Crystal record: TaVP4 (Cm)

This crystal was built from TaNbP4 (Cm; itself made from NbP2 by substitution) by replacing Nb by V.

We optimised the atoms and lattice with plane-wave PBE in VASP, keeping the symmetry. For comparison we relaxed it with the machine-learned potential SevenNet-l3i5.

Computing times, on virtual CPUs of a shared server
Method | k-points | One run
PBE (VASP) | 11×11×5 | 3.1 min on 4 CPUs
SevenNet-l3i5 | n/a | under 1 s on 1 CPU
One run is the wall time to compute the 6-atom cell from scratch, at fixed geometry with those k-points, plus any analysis of its bands, orbitals and charges, which differs between methods.

The formation energy's elemental references include orthorhombic P.

data_TaVP4
_symmetry_space_group_name_H-M 'Cm'
_symmetry_Int_Tables_number 8
_cell_length_a 8.677
_cell_length_b 3.2
_cell_length_c 7.38
_cell_angle_alpha 90
_cell_angle_beta 119.16
_cell_angle_gamma 90
loop_
_atom_site_label
_atom_site_fract_x
_atom_site_fract_y
_atom_site_fract_z
P1 0.6052 0 0.9131
P2 0.4068 0 0.1102
P3 0.1312 0 0.5148
P4 0.8559 0 0.4609
V1 0.1583 0 0.1998
Ta1 0.8425 0 0.8012

At 0 K, SevenNet-l3i5 finds no imaginary vibration in a supercell of 48 atoms.

Property | PBE | SevenNet-l3i5
Formation energy (eV/atom) | −0.648 | −0.616
Volume per atom (Å³) | 14.91 | 14.96
Bulk modulus (GPa) | n/a | 130

It has no band gap in PBE.